Relaxed structures: HfZr2SnS8

In HfZr2SnS8, every S atom was replaced by Se or Te. Each began in the structure of HfZr2SnS8, and the atoms and the lattice relaxed within its symmetry.

HfZr2SnSe8 (Cm), relaxed in PBE+D3(BJ) (VASP):
{"group": "Cm", "cell": {"a": 13.71, "b": 3.755, "c": 13.091, "beta": 117.91}, "sites": [["Hf", "2a", 0.4912, 0, 0.2403], ["Se", "2a", 0.1257, 0, 0.231], ["Se", "2a", 0.1277, 0.5, 0.4733], ["Se", "2a", 0.1348, 0.5, 0.9892], ["Se", "2a", 0.1374, 0, 0.7366], ["Se", "2a", 0.3641, 0.5, 0.2617], ["Se", "2a", 0.3656, 0, 0.0132], ["Se", "2a", 0.3705, 0, 0.5251], ["Se", "2a", 0.3741, 0.5, 0.7702], ["Sn", "2a", 0.4985, 0.5, 0.4988], ["Zr", "2a", 0.0107, 0.5, 0.7606], ["Zr", "2a", 0.4997, 0.5, 0.0001]]}

HfZr2SnTe8 (Cm), relaxed in PBE+D3(BJ) (VASP):
{"group": "Cm", "cell": {"a": 14.712, "b": 3.9, "c": 14.098, "beta": 119.37}, "sites": [["Hf", "2a", 0.003, 0.5, 0.2393], ["Sn", "2a", 0, 0, 0.501], ["Te", "2a", 0.1337, 0, 0.7467], ["Te", "2a", 0.1392, 0.5, 0.4729], ["Te", "2a", 0.1407, 0.5, 0.9926], ["Te", "2a", 0.1429, 0, 0.2322], ["Te", "2a", 0.3552, 0.5, 0.7677], ["Te", "2a", 0.3592, 0, 0.5255], ["Te", "2a", 0.3602, 0, 0.009], ["Te", "2a", 0.3688, 0.5, 0.254], ["Zr", "2a", 0.4971, 0, 0.7601], ["Zr", "2a", 0.5, 0.5, 0.999]]}

HfZr2SnSe8 (Cm), held on the lattice of HfZr2SnS8, relaxed in r2SCAN+D3(BJ) (VASP):
{"group": "Cm", "cell": {"a": 13.33, "b": 3.65, "c": 12.711, "beta": 117.97}, "sites": [["Hf", "2a", 0.0065, 0.5, 0.7564], ["Se", "2a", 0.1317, 0, 0.2331], ["Se", "2a", 0.1349, 0.5, 0.4808], ["Se", "2a", 0.1378, 0.5, 0.9866], ["Se", "2a", 0.1388, 0, 0.738], ["Se", "2a", 0.3589, 0.5, 0.263], ["Se", "2a", 0.3617, 0, 0.011], ["Se", "2a", 0.3669, 0, 0.5214], ["Se", "2a", 0.3693, 0.5, 0.7658], ["Sn", "2a", 0.0007, 0, 0.5006], ["Zr", "2a", 0.0001, 0, 0.9997], ["Zr", "2a", 0.4926, 0, 0.2436]]}

HfZr2SnSe8 (Cm), held on the lattice of HfZr2SnS8, relaxed in PBE+D3(BJ) (VASP):
{"group": "Cm", "cell": {"a": 13.102, "b": 3.631, "c": 12.641, "beta": 118.25}, "sites": [["Hf", "2a", 0.4961, 0, 0.2428], ["Se", "2a", 0.1379, 0, 0.2353], ["Se", "2a", 0.1391, 0.5, 0.4797], ["Se", "2a", 0.1425, 0.5, 0.9912], ["Se", "2a", 0.1436, 0, 0.7417], ["Se", "2a", 0.3578, 0, 0.0105], ["Se", "2a", 0.3586, 0.5, 0.2582], ["Se", "2a", 0.3593, 0, 0.5186], ["Se", "2a", 0.3611, 0.5, 0.7654], ["Sn", "2a", 0.4996, 0.5, 0.5], ["Zr", "2a", 0.0044, 0.5, 0.7568], ["Zr", "2a", 0.5, 0.5, 0.9999]]}
